Relaxed structures: BeAg2SiTe4

In BeAg2SiTe4, one Si atom in 4 was replaced by Fe, In or Sn. All runs used one cell of 32 atoms, in which the atoms and the lattice relaxed.

BeAg2SiTe4 (I-4), relaxed in r2SCAN+rVV10:
{"group": "I-4", "cell": {"a": 6.231, "c": 11.377}, "sites": [["Ag", "2a", 0, 0, 0], ["Ag", "2d", 0, 0.5, 0.75], ["Be", "2b", 0, 0, 0.5], ["Si", "2c", 0, 0.5, 0.25], ["Te", "8g", 0.2118, 0.2455, 0.3795]]}

Fe substituting for Si in BeAg2SiTe4 (I-4), 1 in 4, spin-polarized, relaxed in r2SCAN:
{"group": "I-4", "cell": {"a": 8.798, "c": 23.197}, "sites": [["Ag", "4e", 0, 0, 0.2531], ["Ag", "4f", 0, 0.5, 0.5041], ["Ag", "8g", 0.2471, 0.2472, 0.3746], ["Be", "8g", 0.2445, 0.7502, 0.3756], ["Fe", "2d", 0, 0.5, 0.75], ["Si", "2a", 0, 0, 0], ["Si", "2b", 0, 0, 0.5], ["Si", "2c", 0, 0.5, 0.25], ["Te", "8g", 0.0193, 0.7628, 0.4376], ["Te", "8g", 0.0206, 0.2658, 0.186], ["Te", "8g", 0.0217, 0.7694, 0.934], ["Te", "8g", 0.025, 0.2667, 0.6841]]}

Fe substituting for Si in BeAg2SiTe4 (I-4), 1 in 4, spin-polarized, relaxed in PBEsol:
{"group": "I-4", "cell": {"a": 8.654, "c": 23.097}, "sites": [["Ag", "4e", 0, 0, 0.2533], ["Ag", "4f", 0, 0.5, 0.5036], ["Ag", "8g", 0.2465, 0.7533, 0.6259], ["Be", "8g", 0.2452, 0.7504, 0.3754], ["Fe", "2d", 0, 0.5, 0.75], ["Si", "2a", 0, 0, 0], ["Si", "2b", 0, 0, 0.5], ["Si", "2c", 0, 0.5, 0.25], ["Te", "8g", 0.0186, 0.76, 0.4368], ["Te", "8g", 0.0197, 0.262, 0.1857], ["Te", "8g", 0.0201, 0.7659, 0.9334], ["Te", "8g", 0.0243, 0.2677, 0.6851]]}

Fe substituting for Si in BeAg2SiTe4 (I-4), 1 in 4, spin-polarized, relaxed in r2SCAN+rVV10:
{"group": "I-4", "cell": {"a": 8.75, "c": 23.056}, "sites": [["Ag", "4e", 0, 0, 0.253], ["Ag", "4f", 0, 0.5, 0.5044], ["Ag", "8g", 0.2469, 0.247, 0.3746], ["Be", "8g", 0.2444, 0.7498, 0.3756], ["Fe", "2d", 0, 0.5, 0.75], ["Si", "2a", 0, 0, 0], ["Si", "2b", 0, 0, 0.5], ["Si", "2c", 0, 0.5, 0.25], ["Te", "8g", 0.0191, 0.7619, 0.4376], ["Te", "8g", 0.0203, 0.265, 0.1859], ["Te", "8g", 0.0215, 0.7689, 0.9337], ["Te", "8g", 0.025, 0.2663, 0.6841]]}

In substituting for Si in BeAg2SiTe4 (I-4), 1 in 4, relaxed in r2SCAN:
{"group": "I-4", "cell": {"a": 8.844, "c": 23.372}, "sites": [["Ag", "4e", 0, 0, 0.2504], ["Ag", "4f", 0, 0.5, 0.5069], ["Ag", "8g", 0.2469, 0.7479, 0.1236], ["Be", "8g", 0.2396, 0.7482, 0.377], ["In", "2d", 0, 0.5, 0.75], ["Si", "2a", 0, 0, 0], ["Si", "2b", 0, 0, 0.5], ["Si", "2c", 0, 0.5, 0.25], ["Te", "8g", 0.0176, 0.76, 0.44], ["Te", "8g", 0.0217, 0.2673, 0.1856], ["Te", "8g", 0.0229, 0.2496, 0.6787], ["Te", "8g", 0.0238, 0.7715, 0.9337]]}

In substituting for Si in BeAg2SiTe4 (I-4), 1 in 4, relaxed in PBEsol:
{"group": "I-4", "cell": {"a": 8.689, "c": 23.413}, "sites": [["Ag", "4e", 0, 0, 0.2502], ["Ag", "4f", 0, 0.5, 0.5069], ["Ag", "8g", 0.2461, 0.7468, 0.1233], ["Be", "8g", 0.2404, 0.7477, 0.3769], ["In", "2d", 0, 0.5, 0.75], ["Si", "2a", 0, 0, 0], ["Si", "2b", 0, 0, 0.5], ["Si", "2c", 0, 0.5, 0.25], ["Te", "8g", 0.0174, 0.7564, 0.4396], ["Te", "8g", 0.0204, 0.2636, 0.1854], ["Te", "8g", 0.0211, 0.2471, 0.6785], ["Te", "8g", 0.022, 0.7684, 0.9331]]}

In substituting for Si in BeAg2SiTe4 (I-4), 1 in 4, relaxed in r2SCAN+rVV10:
{"group": "I-4", "cell": {"a": 8.786, "c": 23.278}, "sites": [["Ag", "4e", 0, 0, 0.2501], ["Ag", "4f", 0, 0.5, 0.5072], ["Ag", "8g", 0.2463, 0.7478, 0.1235], ["Be", "8g", 0.2394, 0.7481, 0.3771], ["In", "2d", 0, 0.5, 0.75], ["Si", "2a", 0, 0, 0], ["Si", "2b", 0, 0, 0.5], ["Si", "2c", 0, 0.5, 0.25], ["Te", "8g", 0.0172, 0.7589, 0.44], ["Te", "8g", 0.0217, 0.2665, 0.1856], ["Te", "8g", 0.0224, 0.2489, 0.6787], ["Te", "8g", 0.0235, 0.771, 0.9334]]}

In substituting for Si in BeAg2SiTe4 (I-4), 1 in 4, relaxed in HSE06:
{"group": "I-4", "cell": {"a": 8.86, "c": 23.265}, "sites": [["Ag", "4e", 0, 0, 0.2506], ["Ag", "4f", 0, 0.5, 0.5066], ["Ag", "8g", 0.2471, 0.7482, 0.1237], ["Be", "8g", 0.2397, 0.7481, 0.377], ["In", "2d", 0, 0.5, 0.75], ["Si", "2a", 0, 0, 0], ["Si", "2b", 0, 0, 0.5], ["Si", "2c", 0, 0.5, 0.25], ["Te", "8g", 0.0184, 0.7615, 0.4398], ["Te", "8g", 0.0224, 0.2685, 0.1856], ["Te", "8g", 0.0241, 0.2505, 0.6787], ["Te", "8g", 0.0251, 0.7726, 0.9338]]}

Sn substituting for Si in BeAg2SiTe4 (I-4), 1 in 4, relaxed in r2SCAN:
{"group": "I-4", "cell": {"a": 8.888, "c": 23.195}, "sites": [["Ag", "4e", 0, 0, 0.249], ["Ag", "4f", 0, 0.5, 0.5048], ["Ag", "8g", 0.245, 0.7494, 0.123], ["Be", "8g", 0.2431, 0.7464, 0.3771], ["Si", "2a", 0, 0, 0], ["Si", "2b", 0, 0, 0.5], ["Si", "2c", 0, 0.5, 0.25], ["Sn", "2d", 0, 0.5, 0.75], ["Te", "8g", 0.0189, 0.7632, 0.4386], ["Te", "8g", 0.022, 0.2501, 0.679], ["Te", "8g", 0.022, 0.2683, 0.1854], ["Te", "8g", 0.024, 0.7708, 0.9346]]}

Sn substituting for Si in BeAg2SiTe4 (I-4), 1 in 4, relaxed in PBEsol:
{"group": "I-4", "cell": {"a": 8.746, "c": 23.175}, "sites": [["Ag", "4e", 0, 0, 0.2491], ["Ag", "4f", 0, 0.5, 0.5047], ["Ag", "8g", 0.2454, 0.7491, 0.1231], ["Be", "8g", 0.2434, 0.7458, 0.377], ["Si", "2a", 0, 0, 0], ["Si", "2b", 0, 0, 0.5], ["Si", "2c", 0, 0.5, 0.25], ["Sn", "2d", 0, 0.5, 0.75], ["Te", "8g", 0.0179, 0.7598, 0.4382], ["Te", "8g", 0.0205, 0.2649, 0.1851], ["Te", "8g", 0.0211, 0.2467, 0.6786], ["Te", "8g", 0.0227, 0.7677, 0.9341]]}

Sn substituting for Si in BeAg2SiTe4 (I-4), 1 in 4, relaxed in r2SCAN+rVV10:
{"group": "I-4", "cell": {"a": 8.84, "c": 23.047}, "sites": [["Ag", "4e", 0, 0, 0.2487], ["Ag", "4f", 0, 0.5, 0.5051], ["Ag", "8g", 0.2449, 0.7494, 0.123], ["Be", "8g", 0.2428, 0.7463, 0.3771], ["Si", "2a", 0, 0, 0], ["Si", "2b", 0, 0, 0.5], ["Si", "2c", 0, 0.5, 0.25], ["Sn", "2d", 0, 0.5, 0.75], ["Te", "8g", 0.0186, 0.7622, 0.4386], ["Te", "8g", 0.0216, 0.2493, 0.679], ["Te", "8g", 0.0219, 0.2677, 0.1853], ["Te", "8g", 0.0239, 0.7703, 0.9344]]}

Sn substituting for Si in BeAg2SiTe4 (I-4), 1 in 4, relaxed in HSE06:
{"group": "I-4", "cell": {"a": 8.887, "c": 23.182}, "sites": [["Ag", "4e", 0, 0, 0.2493], ["Ag", "4f", 0, 0.5, 0.5045], ["Ag", "8g", 0.245, 0.7495, 0.123], ["Be", "8g", 0.2432, 0.7463, 0.3771], ["Si", "2a", 0, 0, 0], ["Si", "2b", 0, 0, 0.5], ["Si", "2c", 0, 0.5, 0.25], ["Sn", "2d", 0, 0.5, 0.75], ["Te", "8g", 0.02, 0.7647, 0.4385], ["Te", "8g", 0.023, 0.2695, 0.1855], ["Te", "8g", 0.0231, 0.2517, 0.6791], ["Te", "8g", 0.0251, 0.772, 0.9347]]}
